Relaxed structures: HfSnSi2O8

A uniaxial stress strained HfSnSi2O8 along [001]. Positive strain is tensile. The atoms and the rest of the lattice relaxed, so that the only stress is the imposed one.

HfSnSi2O8 (I-4m2), relaxed in PBEsol (GPAW):
{"group": "I-4m2", "cell": {"a": 6.562, "c": 6.025}, "sites": [["Hf", "2c", 0, 0.5, 0.25], ["O", "8i", 0, 0.1857, 0.3176], ["O", "8i", 0, 0.3156, 0.9353], ["Si", "2b", 0, 0, 0.5], ["Si", "2d", 0, 0.5, 0.75], ["Sn", "2a", 0, 0, 0]]}

HfSnSi2O8 (I-4m2), -0.5% uniaxial strain along [001], relaxed in PBEsol (GPAW):
{"group": "I-4m2", "cell": {"a": 6.572, "c": 5.995}, "sites": [["Hf", "2c", 0, 0.5, 0.25], ["O", "8i", 0, 0.1857, 0.3173], ["O", "8i", 0, 0.3156, 0.9353], ["Si", "2b", 0, 0, 0.5], ["Si", "2d", 0, 0.5, 0.75], ["Sn", "2a", 0, 0, 0]]}

HfSnSi2O8 (I-4m2), -1% uniaxial strain along [001], relaxed in PBEsol (GPAW):
{"group": "I-4m2", "cell": {"a": 6.583, "c": 5.965}, "sites": [["Hf", "2c", 0, 0.5, 0.25], ["O", "8i", 0, 0.1856, 0.3171], ["O", "8i", 0, 0.3155, 0.9354], ["Si", "2b", 0, 0, 0.5], ["Si", "2d", 0, 0.5, 0.75], ["Sn", "2a", 0, 0, 0]]}

HfSnSi2O8 (I-4m2), -1.5% uniaxial strain along [001], relaxed in PBEsol (GPAW):
{"group": "I-4m2", "cell": {"a": 6.595, "c": 5.934}, "sites": [["Hf", "2c", 0, 0.5, 0.25], ["O", "8i", 0, 0.1856, 0.3168], ["O", "8i", 0, 0.3155, 0.9353], ["Si", "2b", 0, 0, 0.5], ["Si", "2d", 0, 0.5, 0.75], ["Sn", "2a", 0, 0, 0]]}

HfSnSi2O8 (I-4m2), -1.5% uniaxial strain along [001], other dimensions held, relaxed in PBEsol (GPAW):
{"group": "I-4m2", "cell": {"a": 6.562, "c": 5.934}, "sites": [["Hf", "2c", 0, 0.5, 0.25], ["O", "8i", 0, 0.1859, 0.317], ["O", "8i", 0, 0.315, 0.9351], ["Si", "2b", 0, 0, 0.5], ["Si", "2d", 0, 0.5, 0.75], ["Sn", "2a", 0, 0, 0]]}
